Relaxed structures: HgIn

Films of HgIn with (11-20) faces were cut to different thicknesses. Each has the bulk's composition, and bare surfaces. The in-plane lattice was held at the bulk's, and all atoms relaxed.

HgIn (R-3m), relaxed in PBE (GPAW):
{"group": "R-3m", "cell": {"a": 3.71, "c": 13.603}, "sites": [["Hg", "3a", 0, 0, 0], ["In", "3b", 0, 0, 0.5]]}

The (11-20) surface of HgIn (R-3m), 5.6 Å film, relaxed in PBE (GPAW):
6
Lattice="6.2377 -0.0002 0 -1.8248 4.6708 0 0 0 16.7099" pbc="T T F"
Hg 2.206 2.335 6.445
In -0.912 2.335 6.564
Hg 0 0 8.355
In 3.119 0 8.355
In -0.912 2.335 10.146
Hg 2.206 2.335 10.265

The (11-20) surface of HgIn (R-3m), 7.4 Å film, relaxed in PBE (GPAW):
8
Lattice="6.2377 -0.0002 0 -1.8248 4.6708 0 0 0 18.5649" pbc="T T F"
Hg 2.206 2.335 6.401
In -0.912 2.335 6.604
Hg 0 0 8.375
In 3.119 0 8.421
In -0.912 2.335 10.144
Hg 2.206 2.335 10.19
In 3.119 0 11.961
Hg 0 0 12.163

The (11-20) surface of HgIn (R-3m), 9.3 Å film, relaxed in PBE (GPAW):
10
Lattice="6.2377 -0.0002 0 -1.8248 4.6708 0 0 0 20.4198" pbc="T T F"
Hg 2.206 2.335 6.453
In -0.912 2.335 6.682
Hg 0 0 8.415
In 3.119 0 8.394
In -0.912 2.335 10.21
Hg 2.206 2.335 10.21
Hg 0 0 12.005
In 3.119 0 12.026
In -0.912 2.335 13.738
Hg 2.206 2.335 13.967

The (11-20) surface of HgIn (R-3m), 11.1 Å film, relaxed in PBE (GPAW):
12
Lattice="6.2377 -0.0002 0 -1.8248 4.6708 0 0 0 22.2748" pbc="T T F"
Hg 2.206 2.335 6.341
In -0.912 2.335 6.737
In 3.119 0 8.349
Hg 0 0 8.489
Hg 2.206 2.335 10.161
In -0.912 2.335 10.319
In 3.119 0 11.956
Hg 0 0 12.113
Hg 2.206 2.335 13.786
In -0.912 2.335 13.926
In 3.119 0 15.538
Hg 0 0 15.934
